Relaxed structures: CaCu2S2

In CaCu2S2, one S atom in 18 was replaced by O, As or Se. All runs used one cell of 45 atoms, in which the atoms and the lattice relaxed.

CaCu2S2 (P-3m1), relaxed in r2SCAN:
{"group": "P-3m1", "cell": {"a": 3.894, "c": 6.507}, "sites": [["Ca", "1a", 0, 0, 0], ["Cu", "2d", "1/3", "2/3", 0.3742], ["S", "2d", "1/3", "2/3", 0.7411]]}

CaCu2S2 (P-3m1), relaxed in r2SCAN+D4:
{"group": "P-3m1", "cell": {"a": 3.878, "c": 6.479}, "sites": [["Ca", "1a", 0, 0, 0], ["Cu", "2d", "1/3", "2/3", 0.626], ["S", "2d", "1/3", "2/3", 0.2585]]}

CaCu2S2 (P-3m1), relaxed in HISS+SOC:
{"group": "P-3m1", "cell": {"a": 3.932, "c": 6.515}, "sites": [["Ca", "1a", 0, 0, 0], ["Cu", "2d", "1/3", "2/3", 0.6245], ["S", "2d", "1/3", "2/3", 0.2553]]}

O substituting for S in CaCu2S2 (P-3m1), 1 in 18, relaxed in r2SCAN:
{"group": "R3m", "cell": {"a": 11.706, "c": 19.589}, "sites": [["Ca", "9b", 0.0993, 0.1986, 0.2139], ["Ca", "9b", 0.1091, 0.5545, 0.5574], ["Ca", "9b", 0.111, 0.222, 0.5574], ["Cu", "3a", 0, 0, 0.0039], ["Cu", "3a", 0, 0, 0.3504], ["Cu", "3a", 0, 0, 0.6809], ["Cu", "9b", 0.1933, 0.3866, 0.7555], ["Cu", "9b", 0.219, 0.1095, 0.7631], ["Cu", "9b", 0.2205, 0.1102, 0.4312], ["Cu", "18c", 0.0046, 0.3427, 0.0119], ["O", "3a", 0, 0, 0.1731], ["S", "3a", 0, 0, 0.4712], ["S", "3a", 0, 0, 0.8045], ["S", "9b", 0.2195, 0.1098, 0.9778], ["S", "9b", 0.2216, 0.1108, 0.3097], ["S", "9b", 0.2218, 0.4437, 0.3077], ["S", "18c", 0.001, 0.3361, 0.1372]]}

O substituting for S in CaCu2S2 (P-3m1), 1 in 18, relaxed in PBEsol:
{"group": "R3m", "cell": {"a": 11.573, "c": 19.347}, "sites": [["Ca", "9b", 0.0997, 0.1994, 0.214], ["Ca", "9b", 0.1093, 0.5546, 0.557], ["Ca", "9b", 0.1109, 0.2218, 0.5575], ["Cu", "3a", 0, 0, 0.0046], ["Cu", "3a", 0, 0, 0.3496], ["Cu", "3a", 0, 0, 0.6801], ["Cu", "9b", 0.1955, 0.3911, 0.7572], ["Cu", "9b", 0.2195, 0.1098, 0.7636], ["Cu", "9b", 0.2203, 0.1102, 0.4315], ["Cu", "18c", 0.0035, 0.3406, 0.0112], ["O", "3a", 0, 0, 0.1715], ["S", "3a", 0, 0, 0.471], ["S", "3a", 0, 0, 0.8039], ["S", "9b", 0.2195, 0.1097, 0.9782], ["S", "9b", 0.2214, 0.1107, 0.3098], ["S", "9b", 0.2217, 0.4434, 0.3079], ["S", "18c", 0.0017, 0.3369, 0.137]]}

O substituting for S in CaCu2S2 (P-3m1), 1 in 18, relaxed in r2SCAN+D4:
{"group": "R3m", "cell": {"a": 11.648, "c": 19.459}, "sites": [["Ca", "9b", 0.0994, 0.1989, 0.2134], ["Ca", "9b", 0.1097, 0.5549, 0.5573], ["Ca", "9b", 0.111, 0.2221, 0.5575], ["Cu", "3a", 0, 0, 0.0089], ["Cu", "3a", 0, 0, 0.3498], ["Cu", "3a", 0, 0, 0.6804], ["Cu", "9b", 0.1964, 0.3929, 0.7568], ["Cu", "9b", 0.2194, 0.1097, 0.7631], ["Cu", "9b", 0.2204, 0.1102, 0.4312], ["Cu", "18c", 0.004, 0.3292, 0.345], ["O", "3a", 0, 0, 0.1696], ["S", "3a", 0, 0, 0.4713], ["S", "3a", 0, 0, 0.8044], ["S", "9b", 0.2189, 0.1095, 0.9779], ["S", "9b", 0.2214, 0.1107, 0.3092], ["S", "9b", 0.2216, 0.4432, 0.3073], ["S", "18c", 0.0012, 0.3361, 0.1373]]}

O substituting for S in CaCu2S2 (P-3m1), 1 in 18, relaxed in HISS+SOC:
{"group": "R3m", "cell": {"a": 11.817, "c": 19.631}, "sites": [["Ca", "9b", 0.0986, 0.1972, 0.2139], ["Ca", "9b", 0.1088, 0.5544, 0.5575], ["Ca", "9b", 0.1111, 0.2221, 0.5571], ["Cu", "3a", 0, 0, 0.0033], ["Cu", "3a", 0, 0, 0.3502], ["Cu", "3a", 0, 0, 0.6811], ["Cu", "9b", 0.1942, 0.3884, 0.7552], ["Cu", "9b", 0.2192, 0.1096, 0.763], ["Cu", "9b", 0.2212, 0.1106, 0.4314], ["Cu", "18c", 0.0055, 0.3275, 0.3454], ["O", "3a", 0, 0, 0.1748], ["S", "3a", 0, 0, 0.4722], ["S", "3a", 0, 0, 0.806], ["S", "9b", 0.2202, 0.1101, 0.9764], ["S", "9b", 0.2221, 0.111, 0.309], ["S", "9b", 0.2222, 0.4444, 0.3068], ["S", "18c", 0.0002, 0.3351, 0.1382]]}

As substituting for S in CaCu2S2 (P-3m1), 1 in 18, relaxed in r2SCAN:
{"group": "R3m", "cell": {"a": 11.698, "c": 19.622}, "sites": [["As", "3a", 0, 0, 0.1363], ["Ca", "9b", 0.1096, 0.5548, 0.8903], ["Ca", "9b", 0.1105, 0.5552, 0.5554], ["Ca", "9b", 0.1109, 0.2219, 0.555], ["Cu", "3a", 0, 0, 0.0147], ["Cu", "3a", 0, 0, 0.3469], ["Cu", "3a", 0, 0, 0.6801], ["Cu", "9b", 0.2218, 0.4437, 0.4313], ["Cu", "9b", 0.222, 0.4439, 0.765], ["Cu", "9b", 0.222, 0.444, 0.0985], ["Cu", "18c", 0.0018, 0.3334, 0.6796], ["S", "3a", 0, 0, 0.4688], ["S", "3a", 0, 0, 0.8022], ["S", "9b", 0.2211, 0.1106, 0.6423], ["S", "9b", 0.2216, 0.4433, 0.6403], ["S", "9b", 0.2217, 0.4435, 0.9765], ["S", "18c", 0.0014, 0.3336, 0.4683]]}

As substituting for S in CaCu2S2 (P-3m1), 1 in 18, relaxed in PBEsol:
{"group": "R3m", "cell": {"a": 11.566, "c": 19.393}, "sites": [["As", "3a", 0, 0, 0.1361], ["Ca", "9b", 0.1094, 0.5547, 0.8902], ["Ca", "9b", 0.1105, 0.5552, 0.5554], ["Ca", "9b", 0.111, 0.2219, 0.5551], ["Cu", "3a", 0, 0, 0.0131], ["Cu", "3a", 0, 0, 0.3465], ["Cu", "3a", 0, 0, 0.6798], ["Cu", "9b", 0.2209, 0.4419, 0.765], ["Cu", "9b", 0.2221, 0.4441, 0.4317], ["Cu", "9b", 0.2221, 0.4442, 0.0989], ["Cu", "18c", 0.0014, 0.3334, 0.6793], ["S", "3a", 0, 0, 0.4686], ["S", "3a", 0, 0, 0.8021], ["S", "9b", 0.2212, 0.1106, 0.6427], ["S", "9b", 0.2217, 0.4435, 0.6407], ["S", "9b", 0.2218, 0.4437, 0.9767], ["S", "18c", 0.0014, 0.3335, 0.4681]]}

As substituting for S in CaCu2S2 (P-3m1), 1 in 18, relaxed in r2SCAN+D4:
{"group": "R3m", "cell": {"a": 11.649, "c": 19.538}, "sites": [["As", "3a", 0, 0, 0.1364], ["Ca", "9b", 0.1095, 0.5548, 0.8903], ["Ca", "9b", 0.1105, 0.5552, 0.5554], ["Ca", "9b", 0.1109, 0.2219, 0.555], ["Cu", "3a", 0, 0, 0.0145], ["Cu", "3a", 0, 0, 0.3467], ["Cu", "3a", 0, 0, 0.6801], ["Cu", "9b", 0.2218, 0.4435, 0.765], ["Cu", "9b", 0.2219, 0.4438, 0.4314], ["Cu", "9b", 0.222, 0.4441, 0.0985], ["Cu", "18c", 0.0017, 0.3334, 0.6796], ["S", "3a", 0, 0, 0.469], ["S", "3a", 0, 0, 0.8024], ["S", "9b", 0.2211, 0.1106, 0.6421], ["S", "9b", 0.2217, 0.4433, 0.6401], ["S", "9b", 0.2217, 0.4435, 0.9763], ["S", "18c", 0.0014, 0.3336, 0.4685]]}

Se substituting for S in CaCu2S2 (P-3m1), 1 in 18, relaxed in r2SCAN:
{"group": "R3m", "cell": {"a": 11.714, "c": 19.569}, "sites": [["Ca", "9b", 0.1081, 0.5541, 0.8902], ["Ca", "9b", 0.1106, 0.5553, 0.5554], ["Ca", "9b", 0.1108, 0.2216, 0.5557], ["Cu", "3a", 0, 0, 0.0071], ["Cu", "3a", 0, 0, 0.3471], ["Cu", "3a", 0, 0, 0.6811], ["Cu", "9b", 0.2162, 0.4323, 0.7622], ["Cu", "9b", 0.222, 0.111, 0.431], ["Cu", "9b", 0.2221, 0.111, 0.7648], ["Cu", "18c", 0.0001, 0.3332, 0.3473], ["S", "3a", 0, 0, 0.4693], ["S", "3a", 0, 0, 0.8029], ["S", "9b", 0.2215, 0.1107, 0.6426], ["S", "9b", 0.2218, 0.4435, 0.6411], ["S", "9b", 0.2221, 0.4443, 0.9757], ["S", "18c", 0.0006, 0.3348, 0.1363], ["Se", "3a", 0, 0, 0.1345]]}

Se substituting for S in CaCu2S2 (P-3m1), 1 in 18, relaxed in PBEsol:
{"group": "R3m", "cell": {"a": 11.58, "c": 19.345}, "sites": [["Ca", "9b", 0.108, 0.554, 0.8903], ["Ca", "9b", 0.1105, 0.5552, 0.5554], ["Ca", "9b", 0.1108, 0.2216, 0.5557], ["Cu", "3a", 0, 0, 0.0064], ["Cu", "3a", 0, 0, 0.3466], ["Cu", "3a", 0, 0, 0.6807], ["Cu", "9b", 0.2162, 0.4324, 0.7627], ["Cu", "9b", 0.222, 0.111, 0.4315], ["Cu", "9b", 0.2221, 0.1111, 0.7654], ["Cu", "18c", 0.0001, 0.3336, 0.0133], ["S", "3a", 0, 0, 0.469], ["S", "3a", 0, 0, 0.8027], ["S", "9b", 0.2214, 0.1107, 0.643], ["S", "9b", 0.2217, 0.4435, 0.6413], ["S", "9b", 0.2222, 0.4444, 0.9759], ["S", "18c", 0.0007, 0.3349, 0.136], ["Se", "3a", 0, 0, 0.1342]]}

Se substituting for S in CaCu2S2 (P-3m1), 1 in 18, relaxed in r2SCAN+D4:
{"group": "R3m", "cell": {"a": 11.664, "c": 19.485}, "sites": [["Ca", "9b", 0.1081, 0.554, 0.8902], ["Ca", "9b", 0.1105, 0.5553, 0.5554], ["Ca", "9b", 0.1108, 0.2216, 0.5557], ["Cu", "3a", 0, 0, 0.0071], ["Cu", "3a", 0, 0, 0.347], ["Cu", "3a", 0, 0, 0.681], ["Cu", "9b", 0.2163, 0.4325, 0.7624], ["Cu", "9b", 0.222, 0.111, 0.4311], ["Cu", "9b", 0.222, 0.111, 0.765], ["Cu", "18c", 0.0001, 0.3332, 0.3471], ["S", "3a", 0, 0, 0.4695], ["S", "3a", 0, 0, 0.8031], ["S", "9b", 0.2215, 0.1107, 0.6425], ["S", "9b", 0.2217, 0.4435, 0.6409], ["S", "9b", 0.2222, 0.4443, 0.9755], ["S", "18c", 0.0006, 0.3348, 0.1365], ["Se", "3a", 0, 0, 0.1347]]}

Se substituting for S in CaCu2S2 (P-3m1), 1 in 18, relaxed in HISS+SOC:
{"group": "R3m", "cell": {"a": 11.828, "c": 19.596}, "sites": [["Ca", "9b", 0.108, 0.554, 0.8903], ["Ca", "9b", 0.1105, 0.5553, 0.5554], ["Ca", "9b", 0.1109, 0.2217, 0.5556], ["Cu", "3a", 0, 0, 0.0086], ["Cu", "3a", 0, 0, 0.3474], ["Cu", "3a", 0, 0, 0.6814], ["Cu", "9b", 0.2174, 0.4347, 0.7621], ["Cu", "9b", 0.2222, 0.1111, 0.4306], ["Cu", "9b", 0.2222, 0.4444, 0.4311], ["Cu", "18c", 0, 0.333, 0.3475], ["S", "3a", 0, 0, 0.4705], ["S", "3a", 0, 0, 0.8041], ["S", "9b", 0.2214, 0.1107, 0.6414], ["S", "9b", 0.2217, 0.4434, 0.6399], ["S", "9b", 0.2221, 0.4443, 0.9745], ["S", "18c", 0.0004, 0.3345, 0.1374], ["Se", "3a", 0, 0, 0.136]]}
